Cubic RuCo8Zn7Sb8 from first principles

The starting structure is that of Ru9Zn7Sb8 (Fm-3m), with the Ru on one of its sites replaced by Co.

VASP relaxed the atoms and the lattice in PBE, with PBE PAW potentials (Co, Zn, Ru_pv, Sb), a 520 eV cutoff, Gaussian smearing of 0.1 eV and 4×4×4 k-points along the computed cell's own vectors. The spins are collinear and spin–orbit coupling is left out, so no moment has an orbital part. An atom's moment is the part within a sphere round it, so the atoms' moments needn't add up to the cell's.

Computing times, on virtual CPUs of a shared Intel Xeon server
Method | k-points | Work | Runs | Total CPU time
PBE (VASP) | 4×4×4 | 1 cell of 24 atoms, relaxed | 4 | 2 h
A total includes any relaxation, mostly from another method's geometry, and further runs for band edges, spin states, other properties or references, whose cells and meshes can differ.

The PBE formation energy is against the pure elements, each relaxed by the same method, and has no fitted corrections. In a test on known compounds, such values lay typically 0.05 eV per atom from measured enthalpies, and over 0.18 in one case of ten. It doesn't show whether the crystal is stable against other compounds.

The crystal is cubic, Fm-3m (No. 225), with a = 11.623 Å. These and the sites are of the conventional cell, and the computed one has 24 atoms.

Element | Site | Position | Spin moment in PBE (μB)
Co | 32f | 0.1223, 0.1223, 0.1223 | 0.00
Zn | 24d | 0, 1/4, 1/4 | 0.00
Zn | 4a | 0, 0, 0 | 0.00
Ru | 4b | 0, 0, 1/2 | 0.00
Sb | 24e | 0, 0, 0.2666 | 0.00
Sb | 8c | 1/4, 1/4, 1/4 | 0.00

Net spin moment of the 24-atom cell: PBE gives 0.00 μB
Formation energy: PBE gives −0.163 eV/atom
Volume: PBE gives 16.36 Å³ per atom

In PBE the state given has no atom with a moment of 0.1 μB or more, and no gap or one of under 0.1 eV. Its spins started with sizes of 2.5 μB on Co. The crystal was first relaxed from a start with parallel spins, and two other patterns of signs were then tried at that geometry. Both ended with much the same moments as the first. An order that wasn't tried may lie lower. The relaxation kept the symmetry of the atoms and their starting spins. Any distortions of under 0.02 Å were then averaged out.